Relaxed structures: SrTaF7

In SrTaF7, every F atom was replaced by H, Cl or Br. Each began in the structure of SrTaF7, and the atoms and the lattice relaxed within its symmetry.

SrTaF7 (P21/m), relaxed in r2SCAN (VASP):
{"group": "P2_1/m", "cell": {"a": 4.869, "b": 7.217, "c": 6.721, "beta": 94.24}, "sites": [["F", "2e", 0.1631, 0.75, 0.954], ["F", "2e", 0.3538, 0.25, 0.9465], ["F", "2e", 0.4152, 0.25, 0.4946], ["F", "4f", 0.1922, 0.5753, 0.641], ["F", "4f", 0.3223, 0.026, 0.2142], ["Sr", "2e", 0.0313, 0.75, 0.3165], ["Ta", "2e", 0.4639, 0.75, 0.7822]]}

SrTaF7 (P21/m), relaxed in PBEsol (GPAW):
{"group": "P2_1/m", "cell": {"a": 4.885, "b": 7.224, "c": 6.708, "beta": 94.39}, "sites": [["F", "2e", 0.1715, 0.75, 0.9557], ["F", "2e", 0.3449, 0.25, 0.9496], ["F", "2e", 0.4149, 0.25, 0.4967], ["F", "4f", 0.1923, 0.5762, 0.64], ["F", "4f", 0.3232, 0.0252, 0.217], ["Sr", "2e", 0.0305, 0.75, 0.3176], ["Ta", "2e", 0.4664, 0.75, 0.7805]]}

SrTaH7 (P21/m), unstable to distortion according to a learned potential, relaxed in PBEsol (GPAW):
{"group": "P2_1/m", "cell": {"a": 3.731, "b": 6.732, "c": 6.821, "beta": 95.38}, "sites": [["H", "2e", 0.0703, 0.25, 0.1115], ["H", "2e", 0.4597, 0.25, 0.4596], ["H", "2e", 0.4607, 0.75, 0.067], ["H", "4f", 0.1138, 0.6049, 0.6261], ["H", "4f", 0.43, 0.0098, 0.2625], ["Sr", "2e", 0.0173, 0.25, 0.6926], ["Ta", "2e", 0.4006, 0.75, 0.7909]]}

SrTaCl7 (P21/m), unstable to distortion according to a learned potential, relaxed in PBEsol (GPAW):
{"group": "P2_1/m", "cell": {"a": 5.992, "b": 9.396, "c": 7.901, "beta": 96.47}, "sites": [["Cl", "2e", 0.1279, 0.75, 0.9887], ["Cl", "2e", 0.3848, 0.25, 0.8908], ["Cl", "2e", 0.4891, 0.25, 0.4995], ["Cl", "4f", 0.1416, 0.576, 0.66], ["Cl", "4f", 0.3523, 0.052, 0.1892], ["Sr", "2e", 0.0024, 0.75, 0.3638], ["Ta", "2e", 0.4268, 0.75, 0.8123]]}

SrTaBr7 (P21/m), unstable to distortion according to a learned potential, relaxed in PBEsol (GPAW):
{"group": "P2_1/m", "cell": {"a": 8.809, "b": 9.168, "c": 8.951, "beta": 104.7}, "sites": [["Br", "2e", 0.0236, 0.25, 0.9577], ["Br", "2e", 0.2544, 0.25, 0.6133], ["Br", "2e", 0.3765, 0.75, 0.7355], ["Br", "4f", 0.0146, 0.5555, 0.7025], ["Br", "4f", 0.3203, 0.5596, 0.0642], ["Sr", "2e", 0.3831, 0.25, 0.9339], ["Ta", "2e", 0.1493, 0.75, 0.8589]]}

SrTaBr7 (P21/m), unstable to distortion according to a learned potential, relaxed in HSE06 (VASP):
{"group": "P2_1/m", "cell": {"a": 9.001, "b": 9.462, "c": 9.234, "beta": 104.02}, "sites": [["Br", "2e", 0.0202, 0.25, 0.9674], ["Br", "2e", 0.2691, 0.25, 0.6309], ["Br", "2e", 0.3725, 0.75, 0.7348], ["Br", "4f", 0.0195, 0.5613, 0.7047], ["Br", "4f", 0.3167, 0.5642, 0.0507], ["Sr", "2e", 0.3873, 0.25, 0.9406], ["Ta", "2e", 0.1485, 0.75, 0.8538]]}
